Relaxed structures: TiRhCuSn

Films of TiRhCuSn with (110) faces were cut to different thicknesses. Each has the bulk's composition, and bare surfaces. The in-plane lattice was held at the bulk's, and all atoms relaxed.

The (110) surface of TiRhCuSn (F-43m), 4.4 Å film, relaxed in r2SCAN:
8
Lattice="6.2608 0 0 0 4.4271 0 0 0 15.2019" pbc="T T F"
Sn 6.229 2.214 6.228
Cu 1.707 0 6.627
Ti 3.082 2.214 6.615
Rh 4.635 0 6.743
Rh 1.505 2.214 8.459
Ti 6.212 0 8.587
Cu 4.837 2.214 8.575
Sn 3.098 0 8.974

The (110) surface of TiRhCuSn (F-43m), 4.4 Å film, relaxed in PBEsol:
8
Lattice="6.228 0 0 0 4.4038 0 0 0 15.2019" pbc="T T F"
Sn 6.195 2.202 6.225
Cu 1.696 0 6.639
Ti 3.07 2.202 6.622
Rh 4.61 0 6.743
Rh 1.496 2.202 8.459
Ti 6.184 0 8.58
Cu 4.81 2.202 8.563
Sn 3.081 0 8.977

The (110) surface of TiRhCuSn (F-43m), 6.6 Å film, relaxed in r2SCAN:
12
Lattice="6.2608 0 0 0 4.4271 0 0 0 17.4038" pbc="T T F"
Sn 0.001 2.214 6.264
Cu 1.533 0 6.414
Rh 4.68 0 6.687
Ti 3.119 2.214 6.673
Sn 3.047 0 8.702
Ti 6.223 0 8.702
Rh 1.546 2.214 8.702
Cu 4.951 2.214 8.702
Rh 4.68 0 10.717
Ti 3.119 2.214 10.731
Cu 1.533 0 10.99
Sn 0.001 2.214 11.14

The (110) surface of TiRhCuSn (F-43m), 6.6 Å film, relaxed in PBEsol:
12
Lattice="6.228 0 0 0 4.4038 0 0 0 17.4038" pbc="T T F"
Sn 0.002 2.202 6.273
Cu 1.524 0 6.427
Rh 4.66 0 6.698
Ti 3.108 2.202 6.69
Sn 3.026 0 8.702
Ti 6.194 0 8.702
Rh 1.522 2.202 8.702
Cu 4.923 2.202 8.702
Rh 4.66 0 10.706
Ti 3.108 2.202 10.714
Cu 1.524 0 10.977
Sn 0.002 2.202 11.131

The (110) surface of TiRhCuSn (F-43m), 8.8 Å film, relaxed in r2SCAN:
16
Lattice="6.2608 0 0 0 4.4271 0 0 0 19.6057" pbc="T T F"
Sn 0.048 2.214 5.99
Cu 1.41 0 6.648
Ti 3.125 2.214 6.605
Rh 4.724 0 6.75
Cu 4.987 2.214 8.343
Rh 1.484 2.214 8.558
Sn 3.065 0 8.767
Ti 6.201 0 8.827
Ti 3.07 2.214 10.779
Sn 6.195 2.214 10.839
Rh 4.615 0 11.048
Cu 1.857 0 11.262
Rh 1.594 2.214 12.855
Ti 6.256 0 13.001
Cu 4.54 2.214 12.957
Sn 3.178 0 13.616

The (110) surface of TiRhCuSn (F-43m), 8.8 Å film, relaxed in PBEsol:
16
Lattice="6.228 0 0 0 4.4038 0 0 0 19.6057" pbc="T T F"
Sn 0.036 2.202 6.014
Ti 3.11 2.202 6.619
Cu 1.411 0 6.665
Rh 4.702 0 6.763
Cu 4.952 2.202 8.357
Rh 1.473 2.202 8.547
Sn 3.054 0 8.78
Ti 6.175 0 8.846
Ti 3.061 2.202 10.759
Sn 6.168 2.202 10.826
Rh 4.587 0 11.058
Cu 1.838 0 11.248
Rh 1.588 2.202 12.843
Cu 4.525 2.202 12.941
Ti 6.224 0 12.987
Sn 3.15 0 13.591
